Relaxed structures: Cr

Hydrostatic pressure was applied to Cr. The atoms and the lattice relaxed at each pressure.

Cr (Im-3m), at 3 GPa, relaxed in PBEsol (GPAW):
{"group": "Im-3m", "cell": {"a": 2.806}, "sites": [["Cr", "2a", 0, 0, 0]]}

Cr (Im-3m), at 3 GPa, relaxed in LDA (Quantum ESPRESSO):
{"group": "Im-3m", "cell": {"a": 2.781}, "sites": [["Cr", "2a", 0, 0, 0]]}

Cr (Im-3m), at 3 GPa, relaxed in r2SCAN (VASP):
{"group": "Im-3m", "cell": {"a": 2.809}, "sites": [["Cr", "2a", 0, 0, 0]]}

Cr (Im-3m), at 6 GPa, relaxed in PBEsol (GPAW):
{"group": "Im-3m", "cell": {"a": 2.797}, "sites": [["Cr", "2a", 0, 0, 0]]}

Cr (Im-3m), at 6 GPa, relaxed in LDA (Quantum ESPRESSO):
{"group": "Im-3m", "cell": {"a": 2.773}, "sites": [["Cr", "2a", 0, 0, 0]]}

Cr (Im-3m), at 6 GPa, relaxed in r2SCAN (VASP):
{"group": "Im-3m", "cell": {"a": 2.8}, "sites": [["Cr", "2a", 0, 0, 0]]}

Cr (Im-3m), at 9 GPa, relaxed in PBEsol (GPAW):
{"group": "Im-3m", "cell": {"a": 2.788}, "sites": [["Cr", "2a", 0, 0, 0]]}

Cr (Im-3m), at 9 GPa, relaxed in LDA (Quantum ESPRESSO):
{"group": "Im-3m", "cell": {"a": 2.764}, "sites": [["Cr", "2a", 0, 0, 0]]}

Cr (Im-3m), at 9 GPa, relaxed in r2SCAN (VASP):
{"group": "Im-3m", "cell": {"a": 2.791}, "sites": [["Cr", "2a", 0, 0, 0]]}
